Relaxed structures: In2Ga4PSb5

One point defect at a time was put into In2Ga4PSb5: P vacancy; Sb-on-Ga antisite (site 2 of 4); Sb vacancy (site 5 of 5). The perfect cell has 48 atoms. Its lattice was held, and the atoms relaxed.

In2Ga4PSb5 (P3m1), relaxed in PBEsol:
{"group": "P3m1", "cell": {"a": 4.328, "c": 21.501}, "sites": [["Ga", "1b", "1/3", "2/3", 0.5072], ["Ga", "1b", "1/3", "2/3", 0.8303], ["Ga", "1c", "2/3", "1/3", 0.3428], ["Ga", "1c", "2/3", "1/3", 0.9952], ["In", "1b", "1/3", "2/3", 0.1669], ["In", "1c", "2/3", "1/3", 0.6541], ["P", "1c", "2/3", "1/3", 0.5357], ["Sb", "1b", "1/3", "2/3", 0.0362], ["Sb", "1b", "1/3", "2/3", 0.383], ["Sb", "1b", "1/3", "2/3", 0.7076], ["Sb", "1c", "2/3", "1/3", 0.2197], ["Sb", "1c", "2/3", "1/3", 0.8716]]}

A neutral P vacancy in In2Ga4PSb5 (P3m1), 48-atom cell, spin-polarized, relaxed in PBEsol:
{"group": "P3m1", "cell": {"a": 8.657, "c": 21.501}, "sites": [["Ga", "1a", 0, 0, 0.0026], ["Ga", "1a", 0, 0, 0.6527], ["Ga", "1c", "2/3", "1/3", 0.1707], ["Ga", "1c", "2/3", "1/3", 0.4859], ["Ga", "3d", 0.001, 0.5005, 0.6522], ["Ga", "3d", 0.0014, 0.5007, 0.0078], ["Ga", "3d", 0.1627, 0.3253, 0.1758], ["Ga", "3d", 0.1765, 0.353, 0.4823], ["In", "1a", 0, 0, 0.4432], ["In", "1c", "2/3", "1/3", 0.8334], ["In", "3d", 0.0189, 0.5095, 0.3377], ["In", "3d", 0.1675, 0.3351, 0.8315], ["P", "3d", 0.0048, 0.5024, 0.4572], ["Sb", "1a", 0, 0, 0.1257], ["Sb", "1a", 0, 0, 0.7772], ["Sb", "1c", "2/3", "1/3", 0.2927], ["Sb", "1c", "2/3", "1/3", 0.6116], ["Sb", "1c", "2/3", "1/3", 0.9657], ["Sb", "3d", 0.0038, 0.5019, 0.1323], ["Sb", "3d", 0.1341, 0.2683, 0.2989], ["Sb", "3d", 0.1668, 0.3337, 0.6089], ["Sb", "3d", 0.1678, 0.3356, 0.9632], ["Sb", "3d", 0.5009, 0.0018, 0.7767]]}

A neutral P vacancy in In2Ga4PSb5 (P3m1), 48-atom cell, spin-polarized, relaxed in r2SCAN:
{"group": "P3m1", "cell": {"a": 8.692, "c": 21.609}, "sites": [["Ga", "1a", 0, 0, 0.0028], ["Ga", "1a", 0, 0, 0.6528], ["Ga", "1c", "2/3", "1/3", 0.17], ["Ga", "1c", "2/3", "1/3", 0.487], ["Ga", "3d", 0.0002, 0.5001, 0.6535], ["Ga", "3d", 0.0009, 0.5005, 0.0066], ["Ga", "3d", 0.1637, 0.3274, 0.1738], ["Ga", "3d", 0.1784, 0.3568, 0.4843], ["In", "1a", 0, 0, 0.4532], ["In", "1c", "2/3", "1/3", 0.833], ["In", "3d", 0.017, 0.5085, 0.3374], ["In", "3d", 0.1671, 0.3341, 0.8315], ["P", "3d", 0.0061, 0.5031, 0.4571], ["Sb", "1a", 0, 0, 0.1253], ["Sb", "1a", 0, 0, 0.7769], ["Sb", "1c", "2/3", "1/3", 0.292], ["Sb", "1c", "2/3", "1/3", 0.6124], ["Sb", "1c", "2/3", "1/3", 0.9647], ["Sb", "3d", 0.0027, 0.5014, 0.1307], ["Sb", "3d", 0.1374, 0.2748, 0.2962], ["Sb", "3d", 0.1674, 0.3348, 0.9628], ["Sb", "3d", 0.1676, 0.3352, 0.6103], ["Sb", "3d", 0.5007, 0.0014, 0.7773]]}

A neutral Sb-on-Ga antisite (site 2 of 4) in In2Ga4PSb5 (P3m1), 48-atom cell, relaxed in PBEsol:
48
Lattice="8.6566 0 0 -4.3283 7.4969 0 0 0 21.5013" pbc="T T T"
Sb 0.632 2.157 0.134
Ga 4.368 2.532 0.125
Ga -2.15 6.223 0.129
Ga 2.178 6.258 0.062
Sb 2.124 6.272 2.739
Sb 4.185 2.537 2.769
Sb -2.25 6.362 2.774
Sb -0.166 2.597 2.861
Ga 6.34 1.258 3.642
Ga 2.006 1.348 3.706
Ga 4.281 5.037 3.654
Ga -0.075 5.125 3.652
Sb 2.156 1.263 6.33
Sb 6.469 1.263 6.283
Sb -0.02 5.025 6.289
Sb 4.312 5.013 6.294
In -0.019 2.517 7.434
In 2.151 6.263 7.446
In 4.328 2.517 7.464
In -2.18 6.252 7.466
P -0.05 2.52 9.98
P 4.291 2.519 10.004
P -2.2 6.264 10.006
P 2.13 6.262 9.985
Ga 2.114 1.274 10.611
Ga 6.452 1.262 10.603
Ga -0.033 5.011 10.604
Ga 4.29 5.019 10.608
Sb 2.152 1.239 13.284
Sb 6.488 1.255 13.271
Sb -0.015 4.99 13.272
Sb 4.277 5.009 13.273
Ga 4.323 2.506 14.128
Ga -2.19 6.22 14.13
Ga -0.006 2.496 14.169
Ga 2.122 6.264 14.182
Sb -0.354 2.533 16.802
Sb 4.179 2.541 16.763
Sb 2.188 6.186 16.836
Sb -2.083 6.418 16.758
In 1.896 1.44 17.886
In 4.479 5.044 17.863
In 6.204 1.145 18.021
In -0.023 5.013 17.966
Sb 3.312 0.608 20.154
Sb 4.356 5.008 20.685
Sb 6.65 1.312 20.81
Sb 0.044 4.861 20.79

A neutral Sb vacancy (site 5 of 5) in In2Ga4PSb5 (P3m1), 48-atom cell, spin-polarized, relaxed in PBEsol:
{"group": "P3m1", "cell": {"a": 8.657, "c": 21.501}, "sites": [["Ga", "1a", 0, 0, 0.006], ["Ga", "1a", 0, 0, 0.6405], ["Ga", "1c", "2/3", "1/3", 0.1676], ["Ga", "1c", "2/3", "1/3", 0.4959], ["Ga", "3d", 0.0011, 0.5006, 0.9998], ["Ga", "3d", 0.1664, 0.3329, 0.4956], ["Ga", "3d", 0.1677, 0.3354, 0.1686], ["Ga", "3d", 0.5036, 0.0072, 0.6676], ["In", "1a", 0, 0, 0.3465], ["In", "1c", "2/3", "1/3", 0.8256], ["In", "3d", 0.1242, 0.2484, 0.8248], ["In", "3d", 0.5002, 0.0005, 0.3476], ["P", "1a", 0, 0, 0.4656], ["P", "3d", 0.5002, 0.0004, 0.4666], ["Sb", "1a", 0, 0, 0.1292], ["Sb", "1c", "2/3", "1/3", 0.2916], ["Sb", "1c", "2/3", "1/3", 0.6202], ["Sb", "1c", "2/3", "1/3", 0.9588], ["Sb", "3d", 0.0242, 0.5121, 0.7892], ["Sb", "3d", 0.1641, 0.3281, 0.9586], ["Sb", "3d", 0.1674, 0.3348, 0.2923], ["Sb", "3d", 0.1724, 0.3448, 0.6212], ["Sb", "3d", 0.5, 0, 0.1253]]}

A neutral Sb vacancy (site 5 of 5) in In2Ga4PSb5 (P3m1), 48-atom cell, spin-polarized, relaxed in r2SCAN:
{"group": "P3m1", "cell": {"a": 8.692, "c": 21.609}, "sites": [["Ga", "1a", 0, 0, 0.0072], ["Ga", "1a", 0, 0, 0.6375], ["Ga", "1c", "2/3", "1/3", 0.1681], ["Ga", "1c", "2/3", "1/3", 0.4951], ["Ga", "3d", 0.1671, 0.3342, 0.4948], ["Ga", "3d", 0.1676, 0.3352, 0.169], ["Ga", "3d", 0.5002, 0.0005, 0.0012], ["Ga", "3d", 0.5038, 0.0076, 0.6658], ["In", "1a", 0, 0, 0.3457], ["In", "1c", "2/3", "1/3", 0.8269], ["In", "3d", 0.1312, 0.2624, 0.8279], ["In", "3d", 0.5002, 0.0005, 0.3464], ["P", "1a", 0, 0, 0.4649], ["P", "3d", 0.5002, 0.0004, 0.4653], ["Sb", "1a", 0, 0, 0.13], ["Sb", "1c", "2/3", "1/3", 0.2918], ["Sb", "1c", "2/3", "1/3", 0.619], ["Sb", "1c", "2/3", "1/3", 0.96], ["Sb", "3d", 0.0169, 0.5084, 0.7873], ["Sb", "3d", 0.1645, 0.3289, 0.9611], ["Sb", "3d", 0.1672, 0.3344, 0.2923], ["Sb", "3d", 0.1721, 0.3442, 0.6202], ["Sb", "3d", 0.5001, 0.0002, 0.1263]]}
